Computed properties of YSc3As4 (R-3m)

This crystal was built from YSc3N4 (R-3m; itself made from ScN by substitution) by replacing N by As.

How was it computed?
VASP relaxed the cell in PBEsol, with PBE PAW potentials (Sc_sv, As, Y_sv), a 520 eV cutoff, Gaussian smearing of 0.1 eV. A copy was also relaxed with the machine-learned potential PET-OMAD-S.

Computing times, on virtual CPUs of a shared server
Method | k-points | One run
PBEsol (VASP) | 12×12×12 | 3.5 min on 6 CPUs
PET-OMAD-S | n/a | under 1 s on 1 CPU
One run is the wall time to compute the 8-atom cell from scratch, at fixed geometry with those k-points, plus any analysis of its bands, orbitals and charges, which differs between methods.

The density of states is a broadened average over interpolated bands, and can be 20% or more from the value at the Fermi level itself.

Where are the atoms?
{"space_group": "R-3m (No. 166, hexagonal axes)", "abc_angstrom": [3.894, 3.894, 38.064], "angles": [90, 90, 120], "sites": [["As", "6c", 0, 0, 0.1262], ["As", "6c", 0, 0, 0.3788], ["Sc", "6c", 0, 0, 0.2477], ["Sc", "3b", 0, 0, 0.5], ["Y", "3a", 0, 0, 0]]}

What does the calculation predict?
Method | Formation energy (eV/atom) | Volume per atom (Å³) | Bulk modulus (GPa) | Density of states at E_F (states/eV per atom)
PBEsol | −1.443 | 20.82 | n/a | 0.14
PET-OMAD-S | −1.451 | 20.79 | 83 | n/a

It has no band gap in PBEsol, and the states at the Fermi level are mainly Sc d and As p.

What is known of its stability?
At 0 K, PET-OMAD-S finds no imaginary vibration in a supercell of 32 atoms.